Computed properties of VPt3Zn2 (P4/mmm)

The starting structure is a calculated one from the Alexandria database (agm005772845).

Method
The geometry is from r2SCAN (our DFT code, 500 eV cutoff) under symmetry constraints. Single-point runs followed with the hybrid HSE06 (our DFT code). Values from PBEsol (our DFT code) and the machine-learned potential MACE-MPA-0 follow a separate relaxation.

Computing times, on virtual CPUs of a shared AMD EPYC server
Method | k-points | One run
r2SCAN (our DFT code) | 14×14×4 | 57 s on 1 CPU
r2SCAN (VASP) | 14×14×4 | not given
PBEsol (our DFT code) | 14×14×4 | 45 s on 1 CPU
r2SCAN+SOC (our DFT code) | 14×14×4 | 61 s on 2 CPUs
HSE06 (our DFT code) | 13×13×4 | 40 s on 8 CPUs
MACE-MPA-0 | n/a | under 1 s on 1 CPU
One run is the wall time to compute the 6-atom cell from scratch, at fixed geometry with those k-points, plus any analysis of its bands, orbitals and charges, which differs between methods.

HSE06 tends to make a metal's bands too wide and its moments too large, so a GGA is often nearer to measurement. The density of states is a broadened average over interpolated bands, and can be 20% or more from the value at the Fermi level itself.

Properties
Property | Method and value
Formation energy (eV/atom) | r2SCAN gives −0.618, PBEsol gives −0.575, MACE-MPA-0 gives −0.568
Volume per atom (Å³) | r2SCAN gives 14.13, PBEsol gives 13.93, MACE-MPA-0 gives 14.40
Bulk modulus (GPa) | PBEsol gives 218, MACE-MPA-0 gives 195
Density of states at E_F (states/eV per atom) | r2SCAN gives 0.50, HSE06 gives 0.38, PBEsol gives 0.51
Shear modulus (GPa) | PBEsol gives 92, MACE-MPA-0 gives 76
Debye temperature from elasticity (K) | PBEsol gives 340, MACE-MPA-0 gives 312
Highest phonon at Γ (cm⁻¹) | PBEsol gives 283, MACE-MPA-0 gives 233

It has no band gap in r2SCAN, and the states at the Fermi level are mainly V d and Pt d. It has none in HSE06 either.

Stability
At 0 K, PBEsol finds no imaginary vibration at the zone centre.

Structure
data_VPt3Zn2
_symmetry_space_group_name_H-M 'P4/mmm'
_symmetry_Int_Tables_number 123
_cell_length_a 2.783
_cell_length_b 2.783
_cell_length_c 10.947
_cell_angle_alpha 90
_cell_angle_beta 90
_cell_angle_gamma 90
loop_
_atom_site_label
_atom_site_fract_x
_atom_site_fract_y
_atom_site_fract_z
V1 0 0 0
Zn1 0 0 0.3362
Pt1 0.5 0.5 0.5
Pt2 0.5 0.5 0.1649